Relaxed structures: AgCuHgGeSe4

One point defect at a time was put into AgCuHgGeSe4: Ag-on-Ge antisite; Se vacancy. The perfect cell has 32 atoms. Its lattice was held, and the atoms relaxed.

A neutral Ag-on-Ge antisite in AgCuHgGeSe4 (I-4), 32-atom cell, relaxed in r2SCAN:
{"group": "I-4", "cell": {"a": 8.371, "c": 22.666}, "sites": [["Ag", "2c", 0, 0.5, 0.25], ["Ag", "8g", 0.2472, 0.2511, 0.6264], ["Cu", "8g", 0.24, 0.7454, 0.6243], ["Ge", "2a", 0, 0, 0], ["Ge", "2b", 0, 0, 0.5], ["Ge", "2d", 0, 0.5, 0.75], ["Hg", "4e", 0, 0, 0.2631], ["Hg", "4f", 0, 0.5, 0.0072], ["Se", "8g", 0.0119, 0.7653, 0.5614], ["Se", "8g", 0.0156, 0.2676, 0.8121], ["Se", "8g", 0.0185, 0.777, 0.0668], ["Se", "8g", 0.0198, 0.2652, 0.3201]]}

A neutral Ag-on-Ge antisite in AgCuHgGeSe4 (I-4), 32-atom cell, relaxed in PBEsol:
{"group": "I-4", "cell": {"a": 8.304, "c": 22.478}, "sites": [["Ag", "2c", 0, 0.5, 0.25], ["Ag", "8g", 0.2466, 0.2503, 0.6254], ["Cu", "8g", 0.2422, 0.7468, 0.6248], ["Ge", "2a", 0, 0, 0], ["Ge", "2b", 0, 0, 0.5], ["Ge", "2d", 0, 0.5, 0.75], ["Hg", "4e", 0, 0, 0.2602], ["Hg", "4f", 0, 0.5, 0.0062], ["Se", "8g", 0.0128, 0.7632, 0.5628], ["Se", "8g", 0.0141, 0.2651, 0.8135], ["Se", "8g", 0.017, 0.7736, 0.0679], ["Se", "8g", 0.0173, 0.2643, 0.3195]]}

A neutral Se vacancy in AgCuHgGeSe4 (I-4), 32-atom cell, relaxed in r2SCAN:
31
Lattice="-5.9193 -5.9193 0 -5.9193 5.9193 0 0 -5.9193 -11.333" pbc="T T T"
Cu -8.74 -2.818 -11.234
Se -4.484 -1.73 -10.058
Se -1.433 -4.186 -9.965
Se -4.44 -7.547 -9.914
Se -7.3 -4.241 -9.913
Hg -8.837 -6.039 -8.56
Ge -5.91 -8.838 -8.504
Ge -5.87 -2.93 -8.486
Hg -2.949 -5.82 -8.378
Se -10.58 -4.438 -7.118
Se -7.143 -7.423 -6.973
Se -7.279 -1.641 -7.005
Se -4.505 -4.142 -6.897
Cu -6.42 0.308 -6.103
Cu -5.787 -5.827 -5.788
Ag -9.027 -3.049 -5.484
Ag -3.148 -2.433 -5.102
Se -7.462 -4.808 -4.378
Se -7.489 1.382 -4.326
Se -10.393 -1.24 -4.25
Ge -3.021 -0.5 -3.226
Ge -8.856 -0.018 -2.93
Hg -6.259 -3.505 -2.493
Hg -5.84 2.799 -2.538
Se -4.016 1.199 -1.576
Se -4.027 -4.385 -1.378
Se -7.574 -1.427 -1.415
Se -1.587 -1.417 -1.403
Ag -5.848 -5.779 -0.085
Cu -8.865 -3.026 -0.125
Ag -5.836 0.082 -0.075

A neutral Se vacancy in AgCuHgGeSe4 (I-4), 32-atom cell, relaxed in PBEsol:
31
Lattice="-5.8715 -5.8715 0 -5.8715 5.8715 0 0 -5.8715 -11.239" pbc="T T T"
Cu -8.664 -2.783 -11.119
Se -4.462 -1.684 -10.015
Se -4.4 -7.448 -9.854
Se -7.247 -4.232 -9.858
Se -1.441 -4.169 -9.902
Hg -8.798 -5.974 -8.5
Ge -5.872 -8.754 -8.432
Ge -5.823 -2.906 -8.42
Hg -2.913 -5.774 -8.297
Se -10.49 -4.407 -7.034
Se -7.101 -7.307 -6.897
Se -7.26 -1.648 -6.921
Se -4.43 -4.093 -6.817
Cu -6.395 0.303 -6.082
Cu -5.724 -5.746 -5.73
Ag -8.962 -3.042 -5.422
Ag -3.034 -2.431 -5.122
Se -7.393 -4.754 -4.336
Se -7.421 1.385 -4.303
Se -10.329 -1.25 -4.233
Ge -2.983 -0.549 -3.228
Ge -8.786 -0.024 -2.891
Hg -5.77 2.76 -2.553
Hg -6.241 -3.511 -2.397
Se -3.972 1.168 -1.559
Se -7.505 -1.427 -1.353
Se -1.55 -1.425 -1.38
Se -3.988 -4.334 -1.325
Ag -5.821 -5.709 -0.118
Ag -5.785 0.091 -0.094
Cu -2.951 2.863 -0.115
